KTlSn2Br6 (R3)

KTlSn2Br6 was derived from TlSnBr3 (R3c) by replacing 50% of the Tl by K in an ordered pattern.

Method
We optimised the atoms and lattice with plane-wave PBEsol in our DFT code, keeping the symmetry. We then ran PBEsol+SOC (VASP) on the result. For comparison we relaxed it with the hybrid HSE06 (our DFT code).

Computing times, on virtual CPUs of a shared AMD EPYC server
Method | k-points | One run
PBEsol (our DFT code) | 4×4×4 | 36 s on 1 CPU
PBEsol+SOC (VASP) | 4×4×4 | not given
r2SCAN (our DFT code) | 4×4×4 | 36 s on 1 CPU
r2SCAN0 (our DFT code) | 2×2×2 | 68 s on 1 CPU
HSE06 (our DFT code) | 2×2×2 | 54 s on 1 CPU
One run is the wall time to compute the 10-atom cell from scratch, at fixed geometry with those k-points, plus any analysis of its bands, orbitals and charges, which differs between methods. Semilocal runs correct the energies, forces and stresses of r2SCAN0 (our DFT code) and HSE06 (our DFT code) for a coarse k-mesh, and a single run's time leaves them out.

The formation energy's elemental references include the Br2 molecule. The HSE06 k-mesh is coarse, which can put its gap about 0.05 eV off.

Structure
Trigonal, R3 (No. 146, hexagonal axes), with a = 7.926 Å, c = 19.921 Å
Br 9b (0.0772, 0.3551, 0.2881), 9b (0.3148, 0.2551, 0.1225)
Sn 3a (0, 0, 0.2097), 3a (0, 0, 0.7108)
K 3a (0, 0, 0.9980)
Tl 3a (0, 0, 0.5012)

K has 6 Br at 3.29 to 3.38 Å; Tl has 6 Br at 3.31 to 3.32 Å; Sn has 6 Br at 2.88 to 3.00 Å.

Properties
Property | PBEsol | HSE06 | PBEsol+SOC
Band gap (eV) | 1.30 | 3.04 | 1.05
Formation energy (eV/atom) | −1.099 | −1.110 | n/a
Volume per atom (Å³) | 36.12 | 40.66 | n/a
Mean static permittivity | 41.3 | n/a | n/a
Bulk modulus (GPa) | 19 | 5 | n/a
Harmonic-mean electron mass (m_e) | 0.438 | 0.558 | n/a

In PBEsol the gap is direct; the valence edge is mainly Br p and Sn s; the conduction edge is mainly Sn p. Local-orbital vdW-DF-cx in the program SIESTA disagrees on the harmonic-mean electron mass, giving 1.016 m_e. r2SCAN in our DFT code disagrees on the mean static permittivity, giving 12.3. r2SCAN-L in the program VASP has no result, as it failed a test of convergence.

Stability
At 0 K, PBEsol finds no imaginary vibration at the zone centre, though the machine-learned potential PET-OMat-S finds a vibration that is very soft or unstable.